MgIn2As (Cm)

This crystal was modelled from MgIn2Sb (Cm; itself made from MgPb by substitution) by replacing Sb by As.

VASP relaxed the cell in PBEsol, with PBE PAW potentials (Mg, As, In_d), a 450 eV cutoff, Gaussian smearing of 0.1 eV. A copy was also relaxed with the machine-learned potential PET-MAD-S 1.6.

Computing times, on virtual CPUs of a shared server
Method | k-points | One run
PBEsol (VASP) | 10×10×7 | 3.1 min on 1 CPU
SCAN (VASP) | 10×10×7 | 12 min on 2 CPUs
PET-MAD-S 1.6 | n/a | under 1 s on 1 CPU
One run is the wall time to compute the 4-atom cell from scratch, at fixed geometry with those k-points, plus any analysis of its bands, orbitals and charges, which differs between methods.

The density of states is a broadened average over interpolated bands, and can be 20% or more from the value at the Fermi level itself. The Fermi velocity is from interpolated bands, which at times puts it 10 to 20% too low.

The crystal is monoclinic (Cm). Its primitive cell in extended XYZ format, in Å:
4
Lattice="-1.5633 -1.929 -4.2904 -1.5633 1.929 -4.2904 5.7833 0 0.0107" pbc="T T T"
Mg 1.576 0 -8.056
In 1.779 0 -0.823
In -0.268 0 -2.799
As 2.227 0 -5.463

Property | PBEsol | PET-MAD-S 1.6
Formation energy (eV/atom) | −0.138 | −0.200
Volume per atom (Å³) | 23.92 | 24.92
Bulk modulus (GPa) | n/a | 43
Density of states at E_F (states/eV per atom) | 0.23 | n/a
Mean Fermi velocity (10⁵ m/s) | 7.4 | n/a

It has no band gap in PBEsol, and the states at the Fermi level are mainly In p and In s.

At 0 K, PET-MAD-S 1.6 finds no imaginary vibration in a supercell of 32 atoms.